Tetragonal NaRbSeO4 from first principles

This crystal was derived from NaLiSeO4 (I-4) by replacing Li by Rb.

Method
The geometry is from HSE06 (VASP, 520 eV cutoff) under symmetry constraints. Values from r2SCAN (VASP), the machine-learned potential SevenNet-0 and MS-B86bl (VASP) follow a separate relaxation.

Computing times, on virtual CPUs of a shared AMD EPYC server
Method | k-points | One run
HSE06 (VASP) | 4×4×4 | 5.1 min on 16 CPUs
r2SCAN (VASP) | 6×6×6 | 2.6 min on 1 CPU
MS-B86bl (VASP) | 6×6×6 | 2.7 min on 1 CPU
DSH (VASP) | 4×4×4 | 5.6 min on 12 CPUs
HSE06+BSE (VASP) | 6×6×6 | 28 min on 16 CPUs
SevenNet-0 | n/a | under 1 s on 1 CPU
One run is the wall time to compute the 7-atom cell from scratch, at fixed geometry with those k-points, plus any analysis of its bands, orbitals and charges, which differs between methods. One run of DSH (VASP) leaves out the run for its permittivity. Semilocal runs correct the energies, forces and stresses of HSE06 (VASP) for a coarse k-mesh, and a single run's time leaves them out. The time of a method with +BSE in its name includes its semilocal bands and screening, but not the run whose gap it borrows.

MS-B86bl is a meta-GGA “made simple”, meant for molecules on metals. MS-B86bl typically makes a semiconductor's gap 0.8 eV too narrow.

Structure
data_NaRbSeO4
_symmetry_space_group_name_H-M 'I-4'
_symmetry_Int_Tables_number 82
_cell_length_a 6.057
_cell_length_b 6.057
_cell_length_c 8.46
_cell_angle_alpha 90
_cell_angle_beta 90
_cell_angle_gamma 90
loop_
_atom_site_label
_atom_site_fract_x
_atom_site_fract_y
_atom_site_fract_z
Rb1 0 0 0.5
O1 0.3052 0.1091 0.1397
Na1 0 0 0
Se1 0.5 0 0.25

Rb has 4 O at 2.90 Å; Na has 4 O at 2.29 Å; Se has 4 O at 1.64 Å.

Properties
Band gap (eV): HSE06 gives 5.78, r2SCAN gives 4.59, MS-B86bl gives 4.33
Formation energy (eV/atom): HSE06 gives −1.415, r2SCAN gives −1.493, SevenNet-0 gives −1.387, MS-B86bl gives −1.323
Volume per atom (Å³): HSE06 gives 22.17, r2SCAN gives 21.68, SevenNet-0 gives 22.56, MS-B86bl gives 23.57
Bulk modulus (GPa): SevenNet-0 gives 22
Harmonic-mean electron mass (m_e): r2SCAN gives 0.616, MS-B86bl gives 0.705
Highest TO phonon at Γ (cm⁻¹): SevenNet-0 gives 816

In HSE06 the gap is direct; the valence edge is mainly O p. The hybrid DSH in the program VASP disagrees on the band gap, giving 9.38 eV. Excitons were added by the Bethe-Salpeter equation (HSE06+BSE, in VASP), on PBEsol bands moved rigidly to the gap of HSE06. In tests, such excitons' binding energies lay up to 35% above those of published calculations. The ions are held still. In a polar crystal their screening weakens the real binding, at times severalfold if it is well under 1 eV. The equation's k-mesh and limited bands can put its refractive index 5% off, or 10% near the absorption edge. HSE06's gap is often 1 to 3 eV too narrow in a wide-gap crystal, and about 1 eV in a thin film, which puts the excitons too low by as much, and an index up to 15% too high. In HSE06+BSE, the lowest direct exciton's binding energy is 2.90 eV, the lowest bright exciton's energy is 4.48 eV and the mean refractive index at 589 nm is 1.54. The binding energy counts from the smallest direct gap, and that exciton is dark or weak.

Stability
At 0 K, PBEsol in the program VASP finds it unstable, with imaginary vibration at the zone centre (down to 31i cm⁻¹).